Relaxed structures: Hf4ZrN5

In Hf4ZrN5, every Hf atom was replaced by Ti, V or Nb. Each began in the structure of Hf4ZrN5, and the atoms and the lattice relaxed within its symmetry.

Nb4ZrN5 (R-3m), unstable to distortion according to a learned potential, relaxed in PBEsol (Quantum ESPRESSO):
{"group": "R-3m", "cell": {"a": 3.118, "c": 38.196}, "sites": [["N", "3a", 0, 0, 0], ["N", "6c", 0, 0, 0.2017], ["N", "6c", 0, 0, 0.3986], ["Nb", "6c", 0, 0, 0.0989], ["Nb", "6c", 0, 0, 0.3007], ["Zr", "3b", 0, 0, 0.5]]}

Nb4ZrN5 (R-3m), held on the lattice of Hf4ZrN5, relaxed in PBEsol (Quantum ESPRESSO):
{"group": "R-3m", "cell": {"a": 3.183, "c": 39.157}, "sites": [["N", "3a", 0, 0, 0], ["N", "6c", 0, 0, 0.2017], ["N", "6c", 0, 0, 0.3984], ["Nb", "6c", 0, 0, 0.0989], ["Nb", "6c", 0, 0, 0.3009], ["Zr", "3b", 0, 0, 0.5]]}
